Relaxed structures: KRu4O8

A uniaxial stress strained KRu4O8 along [001]. Positive strain is tensile. The atoms and the rest of the lattice relaxed, so that the only stress is the imposed one.

KRu4O8 (I4/m), relaxed in PBE (Quantum ESPRESSO):
{"group": "I4/m", "cell": {"a": 9.94, "c": 3.165}, "sites": [["K", "2b", 0, 0, 0.5], ["O", "8h", 0.0464, 0.6562, 0.5], ["O", "8h", 0.1509, 0.2007, 0], ["Ru", "8h", 0.148, 0.3334, 0.5]]}

KRu4O8 (I4/m), -0.5% uniaxial strain along [001], relaxed in PBE (Quantum ESPRESSO):
{"group": "I4/m", "cell": {"a": 9.959, "c": 3.149}, "sites": [["K", "2b", 0, 0, 0.5], ["O", "8h", 0.046, 0.6562, 0.5], ["O", "8h", 0.1512, 0.2006, 0], ["Ru", "8h", 0.148, 0.3335, 0.5]]}

KRu4O8 (I4/m), +0.5% uniaxial strain along [001], relaxed in PBE (Quantum ESPRESSO):
{"group": "I4/m", "cell": {"a": 9.923, "c": 3.181}, "sites": [["K", "2b", 0, 0, 0.5], ["O", "8h", 0.0467, 0.6562, 0.5], ["O", "8h", 0.1507, 0.2011, 0], ["Ru", "8h", 0.148, 0.3333, 0.5]]}

KRu4O8 (I4/m), +1% uniaxial strain along [001], relaxed in PBE (Quantum ESPRESSO):
{"group": "I4/m", "cell": {"a": 9.906, "c": 3.196}, "sites": [["K", "2b", 0, 0, 0.5], ["O", "8h", 0.047, 0.6562, 0.5], ["O", "8h", 0.1505, 0.2012, 0], ["Ru", "8h", 0.148, 0.3332, 0.5]]}

KRu4O8 (I4/m), +1% uniaxial strain along [001], other dimensions held, relaxed in PBE (Quantum ESPRESSO):
{"group": "I4/m", "cell": {"a": 9.94, "c": 3.196}, "sites": [["K", "2b", 0, 0, 0.5], ["O", "8h", 0.0467, 0.656, 0.5], ["O", "8h", 0.1514, 0.202, 0], ["Ru", "8h", 0.1479, 0.3336, 0.5]]}
